Relaxed structures: NiFe

Films of NiFe with (11-20) faces were cut to different thicknesses. Each has the bulk's composition, and bare surfaces. Indices refer to the conventional cell of the ordered crystal (R-3m). On the cubic axes of the simpler crystal in which Fe and Ni aren't told apart, (11-20) is of the type {110}. The in-plane lattice was held at the bulk's, and all atoms relaxed.

The (11-20) surface of NiFe (R-3m), 3.8 Å film, spin-polarized, relaxed in PBE (VASP):
6
Lattice="4.3806 0.0034 0 -1.4469 4.1084 0 0 0 15.5187" pbc="T T F"
Ni 2.19 0.002 6.605
Fe -0.723 2.054 6.584
Fe 0 0 7.759
Ni 1.467 2.056 7.759
Ni 2.19 0.002 8.914
Fe -0.723 2.054 8.935

The (11-20) surface of NiFe (R-3m), 5.0 Å film, spin-polarized, relaxed in PBE (VASP):
8
Lattice="4.3806 0.0034 0 -1.4469 4.1084 0 0 0 16.7781" pbc="T T F"
Fe -0.723 2.054 6.545
Ni 2.19 0.002 6.655
Fe 0 0 7.74
Ni 1.467 2.056 7.678
Fe -0.723 2.054 9.038
Ni 2.19 0.002 9.101
Ni 1.467 2.056 10.123
Fe 0 0 10.233

The (11-20) surface of NiFe (R-3m), 6.3 Å film, spin-polarized, relaxed in PBE (VASP):
10
Lattice="4.3806 0.0034 0 -1.4469 4.1084 0 0 0 18.0375" pbc="T T F"
Fe -0.723 2.054 6.543
Ni 2.19 0.002 6.632
Fe 0 0 7.717
Ni 1.467 2.056 7.727
Ni 2.19 0.002 9.019
Fe -0.723 2.054 9.019
Fe 0 0 10.32
Ni 1.467 2.056 10.31
Ni 2.19 0.002 11.405
Fe -0.723 2.054 11.494

The (11-20) surface of NiFe (R-3m), 7.6 Å film, spin-polarized, relaxed in PBE (VASP):
12
Lattice="4.3806 0.0034 0 -1.4469 4.1084 0 0 0 19.2968" pbc="T T F"
Fe -0.723 2.054 6.544
Ni 2.19 0.002 6.651
Fe 0 0 7.726
Ni 1.467 2.056 7.722
Fe -0.723 2.054 8.978
Ni 2.19 0.002 9.058
Ni 1.467 2.056 10.239
Fe 0 0 10.319
Ni 2.19 0.002 11.575
Fe -0.723 2.054 11.571
Ni 1.467 2.056 12.646
Fe 0 0 12.753
